Relaxed structures: Hf2Au

Films of Hf2Au with (001) faces were cut to different thicknesses. Each has the bulk's composition, and bare surfaces. The in-plane lattice was held at the bulk's, and all atoms relaxed.

The (001) surface of Hf2Au (I4/mmm), 5.9 Å film, relaxed in PBE (VASP):
3
Lattice="3.2462 0 0 0 3.2462 0 0 0 16.808" pbc="T T F"
Hf 0 0 6.589
Au 1.623 1.623 8.404
Hf 0 0 10.219

The (001) surface of Hf2Au (I4/mmm), 11.7 Å film, relaxed in PBE (VASP):
6
Lattice="3.2462 0 0 0 3.2462 0 0 0 22.6708" pbc="T T F"
Hf 0 0 6.596
Au 1.623 1.623 8.45
Hf 0 0 10.317
Hf 1.623 1.623 12.354
Au 0 0 14.221
Hf 1.623 1.623 16.075

The (001) surface of Hf2Au (I4/mmm), 17.6 Å film, relaxed in PBE (VASP):
9
Lattice="3.2462 0 0 0 3.2462 0 0 0 28.5336" pbc="T T F"
Hf 0 0 6.594
Au 1.623 1.623 8.446
Hf 0 0 10.319
Hf 1.623 1.623 12.363
Au 0 0 14.267
Hf 1.623 1.623 16.171
Hf 0 0 18.215
Au 1.623 1.623 20.088
Hf 0 0 21.939
